Relaxed structures: Ag2HgGeS3Te

In Ag2HgGeS3Te, a fraction x of the Ge atoms was replaced by Si. Every composition used one cell of 16 atoms with 2 of these sites, and the atoms and the lattice relaxed.

Ag2HgGeS3Te (Cm), relaxed in HSE06 (VASP):
{"group": "Cm", "cell": {"a": 8.332, "b": 8.082, "c": 7.241, "beta": 123.92}, "sites": [["Ag", "4b", 0.4958, 0.2838, 0.0014], ["Ge", "2a", 0.0385, 0, 0.5405], ["Hg", "2a", 0.0146, 0.5, 0.5178], ["S", "2a", 0.1427, 0, 0.316], ["S", "4b", 0.1326, 0.2232, 0.7604], ["Te", "2a", 0.1664, 0.5, 0.2631]]}

Ag2HgGeS3Te (Cm), relaxed in PBEsol (VASP):
{"group": "Cm", "cell": {"a": 8.293, "b": 7.987, "c": 7.079, "beta": 124.44}, "sites": [["Ag", "4b", 0.0139, 0.207, 0.0014], ["Ge", "2a", 0.4611, 0.5, 0.4623], ["Hg", "2a", 0.47, 0, 0.4756], ["S", "2a", 0.3491, 0.5, 0.685], ["S", "4b", 0.3673, 0.2744, 0.2292], ["Te", "2a", 0.3385, 0, 0.7548]]}

Ag4Hg2SiGeS6Te2 (Pm), relaxed in PBEsol (VASP):
{"group": "Pm", "cell": {"a": 7.04, "b": 7.95, "c": 7.208, "beta": 109.19}, "sites": [["Ag", "2c", 0.4852, 0.2871, 0.4809], ["Ag", "2c", 0.9875, 0.2008, 0.99], ["Ge", "1b", 0, 0.5, 0.5399], ["Hg", "1a", 0.0075, 0, 0.5376], ["Hg", "1b", 0.5103, 0.5, 0.02], ["S", "1a", 0.8217, 0, 0.1533], ["S", "1b", 0.3364, 0.5, 0.6448], ["S", "2c", 0.3664, 0.2187, 0.1263], ["S", "2c", 0.8605, 0.2748, 0.6352], ["Si", "1a", 0.5006, 0, 0.0429], ["Te", "1a", 0.4195, 0, 0.673], ["Te", "1b", 0.9211, 0.5, 0.162]]}

Ag4Hg2SiGeS6Te2 (Pm), relaxed in r2SCAN (VASP):
{"group": "Pm", "cell": {"a": 7.139, "b": 8.024, "c": 7.305, "beta": 109.75}, "sites": [["Ag", "2c", 0.4837, 0.2875, 0.4809], ["Ag", "2c", 0.987, 0.2001, 0.9909], ["Ge", "1b", 0.9984, 0.5, 0.5418], ["Hg", "1a", 0.0111, 0, 0.5347], ["Hg", "1b", 0.5144, 0.5, 0.0165], ["S", "1a", 0.8158, 0, 0.1527], ["S", "1b", 0.3302, 0.5, 0.6451], ["S", "2c", 0.3693, 0.2166, 0.124], ["S", "2c", 0.8634, 0.2767, 0.6333], ["Si", "1a", 0.4992, 0, 0.0441], ["Te", "1a", 0.4193, 0, 0.6774], ["Te", "1b", 0.9212, 0.5, 0.1678]]}

Ag2HgSiS3Te (Cm), relaxed in PBEsol (VASP):
{"group": "Cm", "cell": {"a": 8.211, "b": 7.909, "c": 7.007, "beta": 124.4}, "sites": [["Ag", "4b", 0.0147, 0.2067, 0.0004], ["Hg", "2a", 0.474, 0, 0.4848], ["S", "2a", 0.3527, 0.5, 0.6749], ["S", "4b", 0.3708, 0.2813, 0.2365], ["Si", "2a", 0.4564, 0.5, 0.4557], ["Te", "2a", 0.3268, 0, 0.7498]]}

Ag2HgSiS3Te (Cm), relaxed in r2SCAN (VASP):
{"group": "Cm", "cell": {"a": 8.27, "b": 7.995, "c": 7.1, "beta": 124.16}, "sites": [["Ag", "4b", 0.4859, 0.2936, 0.0012], ["Hg", "2a", 0.0229, 0.5, 0.5082], ["S", "2a", 0.1472, 0, 0.3307], ["S", "4b", 0.1271, 0.2164, 0.7586], ["Si", "2a", 0.0453, 0, 0.5475], ["Te", "2a", 0.1779, 0.5, 0.2549]]}
